Relaxed structures: TiSi

A uniaxial stress strained TiSi along [010]. Positive strain is tensile. The atoms and the rest of the lattice relaxed, so that the only stress is the imposed one.

TiSi (Pnma), -1.5% uniaxial strain along [010], relaxed in PBE (our DFT code):
{"group": "Pnma", "cell": {"a": 6.58, "b": 3.594, "c": 5.019}, "sites": [["Si", "4c", 0.0445, 0.25, 0.6463], ["Ti", "4c", 0.176, 0.25, 0.1275]]}

TiSi (Pnma), -1.5% uniaxial strain along [010], relaxed in r2SCAN (our DFT code):
{"group": "Pnma", "cell": {"a": 6.548, "b": 3.579, "c": 4.999}, "sites": [["Si", "4c", 0.0443, 0.25, 0.6452], ["Ti", "4c", 0.1759, 0.25, 0.1273]]}

TiSi (Pnma), +1.5% uniaxial strain along [010], relaxed in PBE (our DFT code):
{"group": "Pnma", "cell": {"a": 6.49, "b": 3.703, "c": 5.0}, "sites": [["Si", "4c", 0.0439, 0.25, 0.6456], ["Ti", "4c", 0.1762, 0.25, 0.13]]}

TiSi (Pnma), +1.5% uniaxial strain along [010], relaxed in r2SCAN (our DFT code):
{"group": "Pnma", "cell": {"a": 6.463, "b": 3.688, "c": 4.98}, "sites": [["Si", "4c", 0.0436, 0.25, 0.6444], ["Ti", "4c", 0.176, 0.25, 0.1297]]}

TiSi (Pnma), +3% uniaxial strain along [010], relaxed in PBE (our DFT code):
{"group": "Pnma", "cell": {"a": 6.449, "b": 3.758, "c": 4.992}, "sites": [["Si", "4c", 0.0436, 0.25, 0.6454], ["Ti", "4c", 0.1762, 0.25, 0.1312]]}

TiSi (Pnma), +3% uniaxial strain along [010], relaxed in r2SCAN (our DFT code):
{"group": "Pnma", "cell": {"a": 6.423, "b": 3.743, "c": 4.972}, "sites": [["Si", "4c", 0.0433, 0.25, 0.6441], ["Ti", "4c", 0.1761, 0.25, 0.1308]]}

TiSi (Pnma), +3% uniaxial strain along [010], relaxed in PBEsol (SIESTA):
{"group": "Pnma", "cell": {"a": 6.385, "b": 3.734, "c": 4.959}, "sites": [["Si", "4c", 0.0439, 0.25, 0.6458], ["Ti", "4c", 0.1759, 0.25, 0.1314]]}

TiSi (Pnma), +3% uniaxial strain along [010], other dimensions held, relaxed in PBE (our DFT code):
{"group": "Pnma", "cell": {"a": 6.534, "b": 3.758, "c": 5.008}, "sites": [["Si", "4c", 0.0434, 0.25, 0.6457], ["Ti", "4c", 0.1771, 0.25, 0.131]]}

TiSi (Pnma), +3% uniaxial strain along [010], other dimensions held, relaxed in r2SCAN (our DFT code):
{"group": "Pnma", "cell": {"a": 6.504, "b": 3.743, "c": 4.989}, "sites": [["Si", "4c", 0.0432, 0.25, 0.6444], ["Ti", "4c", 0.1769, 0.25, 0.1306]]}
